Computed properties of Sn2AsBr (Pmn21)

The starting structure is that of SnSe (Pnma), with Se replaced by equal parts of As and Br in one ordered arrangement.

How was it computed?
rev-vdW-DF2: plane-wave DFT (Quantum ESPRESSO), gave the structure
HSE06@PBE: hybrid DFT (GPAW), at the rev-vdW-DF2 geometry
r2SCAN+rVV10: meta-GGA DFT (VASP), at the rev-vdW-DF2 geometry

Computing times, on virtual CPUs of a shared server
Method | k-points | One run
rev-vdW-DF2 (Quantum ESPRESSO) | 6×2×6 | 2.9 min on 8 CPUs
r2SCAN+rVV10 (VASP) | 6×2×6 | not given
HSE06@PBE (GPAW) | 4×1×3 | not given
One run is the wall time to compute the 8-atom cell from scratch, at fixed geometry with those k-points, plus any analysis of its bands, orbitals and charges, which differs between methods.

The HSE06@PBE k-mesh misses a band edge, which was reached by a step of 0.28 eV along the rev-vdW-DF2 bands. The formation energy's elemental references include the Br2 molecule. In r2SCAN+rVV10, the conduction edge lies off the points of symmetry and was only roughly located, which at times puts the electron mass 10% or more off.

Where are the atoms?
The crystal is orthorhombic (Pmn21). Its primitive cell in JSON:
{"lattice_angstrom": [[4.1803, 0.0, 0.0], [0.0, 11.5137, 0.0], [0.0, 0.0, 4.8872]], "species": ["As", "As", "Br", "Br", "Sn", "Sn", "Sn", "Sn"], "fractional": [[0.0, 0.605, 0.5005], [0.5, 0.395, 0.0005], [0.0, 0.1012, 0.0046], [0.5, 0.8988, 0.5046], [0.5, 0.202, 0.3468], [0.0, 0.798, 0.8468], [0.0, 0.3776, 0.6481], [0.5, 0.6224, 0.1481]]}

What does the calculation predict?
Property | Method and value
Band gap (eV) | rev-vdW-DF2 gives 0.27, HSE06@PBE gives 0.60, r2SCAN+rVV10 gives 0.45
Formation energy (eV/atom) | rev-vdW-DF2 gives −0.420
Volume per atom (Å³) | rev-vdW-DF2 gives 29.40
Harmonic-mean electron mass (m_e) | r2SCAN+rVV10 gives 0.236

What is known of its stability?
At 0 K, rev-vdW-DF2 in the program VASP finds no imaginary vibration at the zone centre.